Relaxed structures: LaRuIrAsP

The As and P atoms of LaRuIrAsP were arranged in different patterns on the sites that they share. All patterns used one cell of 10 atoms with 4 of these sites, and the atoms and the lattice relaxed.

LaRuIrAsP (Imm2), relaxed in r2SCAN:
{"group": "Imm2", "cell": {"a": 4.023, "b": 4.035, "c": 11.54}, "sites": [["As", "2a", 0, 0, 0.6245], ["Ir", "2b", 0, 0.5, 0.2477], ["La", "2a", 0, 0, 0.9845], ["P", "2a", 0, 0, 0.3458], ["Ru", "2b", 0, 0.5, 0.7457]]}

LaRuIrAsP (Imm2), relaxed in PBEsol:
{"group": "Imm2", "cell": {"a": 4.008, "b": 4.017, "c": 11.242}, "sites": [["As", "2b", 0, 0.5, 0.3794], ["Ir", "2a", 0, 0, 0.7523], ["La", "2b", 0, 0.5, 0.0148], ["P", "2b", 0, 0.5, 0.6511], ["Ru", "2a", 0, 0, 0.2542]]}

LaRuIrAsP (Imm2), relaxed in r2SCAN+SOC:
{"group": "Imm2", "cell": {"a": 4.023, "b": 4.036, "c": 11.523}, "sites": [["As", "2b", 0, 0.5, 0.3758], ["Ir", "2a", 0, 0, 0.7523], ["La", "2b", 0, 0.5, 0.0154], ["P", "2b", 0, 0.5, 0.6541], ["Ru", "2a", 0, 0, 0.2542]]}

LaRuIrAsP (C222), relaxed in PBEsol:
{"group": "C222", "cell": {"a": 5.675, "b": 11.27, "c": 5.684}, "sites": [["As", "4g", 0, 0.37, 0], ["Ir", "4k", 0.25, 0.25, 0.7446], ["La", "2a", 0, 0, 0], ["La", "2c", 0, 0.5, 0.5], ["P", "4h", 0, 0.1434, 0.5], ["Ru", "4k", 0.25, 0.25, 0.2535]]}

LaRuIrAsP (C222), relaxed in r2SCAN+SOC:
{"group": "C222", "cell": {"a": 5.701, "b": 11.521, "c": 5.711}, "sites": [["As", "4g", 0, 0.1329, 0], ["Ir", "4k", 0.25, 0.25, 0.2553], ["La", "2b", 0, 0.5, 0], ["La", "2d", 0, 0, 0.5], ["P", "4h", 0, 0.3536, 0.5], ["Ru", "4k", 0.25, 0.25, 0.7464]]}
